Monoclinic Pd5Sn from first principles

Pd5Sn was modelled from Ag5Sn (C2) by replacing Ag by Pd.

r2SCAN: meta-GGA DFT (our DFT code), gave the structure
HSE06: hybrid DFT (our DFT code), relaxed for itself
PBEsol: plane-wave DFT (our DFT code), relaxed for itself
PET-OMAD-S: machine-learned potential, relaxed for itself

Computing times, on virtual CPUs of a shared AMD EPYC server
Method | k-points | One run
r2SCAN (our DFT code) | 9×9×8 | 2.6 min on 1 CPU
PBEsol (our DFT code) | 9×9×8 | 1.8 min on 1 CPU
r2SCAN+SOC (our DFT code) | 9×9×8 | 5.7 min on 8 CPUs
mBEEF (VASP) | 9×9×8 | not given
HSE06 (our DFT code) | 7×7×7 | 80 s on 6 CPUs
PET-OMAD-S | n/a | under 1 s on 1 CPU
One run is the wall time to compute the 6-atom cell from scratch, at fixed geometry with those k-points, plus any analysis of its bands, orbitals and charges, which differs between methods.

To within 0.02 Å, the relaxed crystal has the higher symmetry R32. In a test of crystals so near a higher symmetry, about one in twenty had stopped over 1 meV per atom short of its minimum. HSE06 tends to make a metal's bands too wide and its moments too large, so a GGA is often nearer to measurement. The density of states is a broadened average over interpolated bands, and can be 20% or more from the value at the Fermi level itself.

The crystal is monoclinic (C2). Its primitive cell in JSON:
{"lattice_angstrom": [[2.2053, -2.4191, 3.5623], [2.2053, 2.4191, 3.5623], [-5.4022, 0.0, 0.0645]], "species": ["Pd", "Pd", "Pd", "Pd", "Pd", "Sn"], "fractional": [[0.9975, 0.0025, 0.0], [0.6628, 0.67, 0.0001], [0.33, 0.3372, 0.9999], [0.4964, 0.8352, 0.4976], [0.1648, 0.5036, 0.5024], [0.8305, 0.1695, 0.5]]}

Property | r2SCAN | HSE06 | PBEsol | PET-OMAD-S
Formation energy (eV/atom) | −0.346 | −0.479 | −0.359 | −0.355
Volume per atom (Å³) | 15.63 | 15.62 | 15.29 | 15.26
Bulk modulus (GPa) | n/a | 167 | 188 | 194
Density of states at E_F (states/eV per atom) | 0.58 | 0.39 | 0.64 | n/a
Shear modulus (GPa) | n/a | 44 | 52 | 54
Debye temperature from elasticity (K) | n/a | 262 | 283 | 290
Highest phonon at Γ (cm⁻¹) | 202 | 202 | 211 | 203

It has no band gap in r2SCAN, and the states at the Fermi level are mainly Pd d. It has none in HSE06 either.

A sample of this composition has been made, with a cell that fits Fm-3m (quoted by Knight and Rhys, 1959).

At 0 K, r2SCAN finds no imaginary vibration at the zone centre.